Relaxed structures: PbO2

In PbO2, one O atom in 16 was replaced by S, Cl or Se. All runs used one cell of 24 atoms, in which the atoms and the lattice relaxed.

S substituting for O in PbO2 (P42/mnm), 1 in 16, relaxed in r2SCAN (VASP):
24
Lattice="5.182 5.0735 0 5.0688 -4.9632 0 5.1254 0.0551 -6.8802" pbc="T T T"
Pb 7.593 -2.404 -5.186
O 11.18 -0.891 -5.163
O 9.186 -3.906 -5.11
O 5.908 -1.022 -5.144
O 9.46 1.21 -5.139
Pb 7.791 2.687 -5.024
O 6.736 -3.438 -3.462
O 8.586 -1.322 -3.533
Pb 5.166 0.091 -3.437
Pb 10.291 0.146 -3.449
O 6.793 1.58 -3.424
O 8.642 3.696 -3.354
Pb 7.735 -2.331 -1.863
O 9.243 1.112 -1.777
O 6.054 -0.946 -1.724
O 4.334 1.154 -1.747
Pb 7.65 2.614 -1.7
O 5.964 3.996 -1.742
O 3.556 -1.536 -0.003
O 8.495 -1.386 -0.003
Pb 5.137 0.06 -0.003
Pb 9.958 0.08 -0.003
S 1.94 1.057 -0.003
O 6.798 1.54 -0.003

S substituting for O in PbO2 (P42/mnm), 1 in 16, relaxed in PBEsol (VASP):
24
Lattice="5.1807 5.0631 0 5.0775 -4.9634 0 5.1291 0.0499 -6.8802" pbc="T T T"
Pb 7.603 -2.402 -5.184
O 5.918 -1.013 -5.155
O 11.167 -0.923 -5.163
O 9.221 -3.883 -5.109
O 9.472 1.204 -5.145
Pb 7.781 2.664 -5.029
O 6.75 -3.451 -3.47
O 8.581 -1.321 -3.521
Pb 10.293 0.131 -3.45
Pb 5.164 0.081 -3.436
O 6.801 1.562 -3.416
O 8.632 3.692 -3.366
Pb 7.729 -2.35 -1.857
O 9.273 1.13 -1.777
O 6.038 -0.973 -1.724
O 4.343 1.154 -1.742
Pb 7.654 2.611 -1.703
O 5.97 4.001 -1.731
O 3.548 -1.52 -0.003
O 8.48 -1.388 -0.003
Pb 5.153 0.059 -0.003
Pb 9.951 0.079 -0.003
S 1.974 1.002 -0.003
O 6.827 1.517 -0.003

Cl substituting for O in PbO2 (P42/mnm), 1 in 16, relaxed in r2SCAN (VASP):
{"group": "Imm2", "cell": {"a": 7.027, "b": 13.901, "c": 7.336}, "sites": [["Cl", "2a", 0, 0, 0.7114], ["O", "2a", 0, 0, 0.3355], ["O", "2b", 0, 0.5, 0.3043], ["O", "2b", 0, 0.5, 0.694], ["O", "4d", 0, 0.2505, 0.6843], ["O", "4d", 0, 0.2638, 0.2937], ["O", "8e", 0.1908, 0.1248, 0.022], ["O", "8e", 0.1946, 0.3732, 0.9854], ["Pb", "2a", 0, 0, 0.0526], ["Pb", "2b", 0, 0.5, 0.9992], ["Pb", "4d", 0, 0.1422, 0.4691], ["Pb", "4d", 0, 0.2496, 0.9869], ["Pb", "4d", 0, 0.3793, 0.5026]]}

Cl substituting for O in PbO2 (P42/mnm), 1 in 16, relaxed in PBEsol (VASP):
{"group": "Imm2", "cell": {"a": 7.029, "b": 13.892, "c": 7.332}, "sites": [["Cl", "2a", 0, 0, 0.2893], ["O", "2a", 0, 0, 0.6638], ["O", "2b", 0, 0.5, 0.3065], ["O", "2b", 0, 0.5, 0.6956], ["O", "4d", 0, 0.2507, 0.3161], ["O", "4d", 0, 0.2637, 0.7062], ["O", "8e", 0.1905, 0.1248, 0.978], ["O", "8e", 0.1941, 0.3733, 0.0143], ["Pb", "2a", 0, 0, 0.9476], ["Pb", "2b", 0, 0.5, 0.0011], ["Pb", "4d", 0, 0.1421, 0.5304], ["Pb", "4d", 0, 0.2496, 0.013], ["Pb", "4d", 0, 0.3793, 0.4978]]}

Se substituting for O in PbO2 (P42/mnm), 1 in 16, relaxed in r2SCAN (VASP):
24
Lattice="5.2234 5.0986 0 5.1002 -4.9802 0 5.1618 0.0592 -6.9038" pbc="T T T"
Pb 7.621 -2.396 -5.202
O 5.942 -1 -5.156
O 11.269 -0.883 -5.176
O 9.536 1.21 -5.166
O 9.208 -3.914 -5.097
Pb 7.861 2.716 -5.01
O 8.649 -1.318 -3.557
O 6.762 -3.429 -3.484
Pb 10.367 0.162 -3.467
Pb 5.205 0.103 -3.442
O 6.823 1.611 -3.424
O 8.711 3.721 -3.351
Pb 7.799 -2.324 -1.899
O 9.27 1.125 -1.811
O 6.003 4.039 -1.752
O 6.107 -0.942 -1.732
O 4.375 1.151 -1.743
Pb 7.683 2.644 -1.706
O 3.585 -1.552 -0.002
O 8.533 -1.394 -0.002
Pb 5.213 0.052 -0.002
Pb 9.921 0.124 -0.002
Se 1.985 0.96 -0.002
O 6.865 1.548 -0.002

Se substituting for O in PbO2 (P42/mnm), 1 in 16, relaxed in PBEsol (VASP):
24
Lattice="5.2188 5.0853 0 5.1127 -4.9845 0 5.1657 0.0504 -6.9051" pbc="T T T"
Pb 7.638 -2.397 -5.197
O 5.977 -0.972 -5.174
O 11.259 -0.922 -5.178
O 9.538 1.186 -5.176
O 9.245 -3.898 -5.096
Pb 7.841 2.678 -5.019
O 6.765 -3.44 -3.498
O 8.655 -1.334 -3.537
Pb 10.366 0.136 -3.471
Pb 5.201 0.086 -3.439
O 6.818 1.595 -3.411
O 8.708 3.701 -3.373
Pb 7.788 -2.357 -1.89
O 9.298 1.137 -1.813
O 6.094 -0.972 -1.731
O 4.372 1.136 -1.733
Pb 7.691 2.638 -1.712
O 6.03 4.063 -1.736
O 3.565 -1.518 -0.002
O 8.519 -1.41 -0.002
Pb 5.24 0.052 -0.002
Pb 9.904 0.117 -0.002
Se 2.013 0.885 -0.002
O 6.903 1.524 -0.002
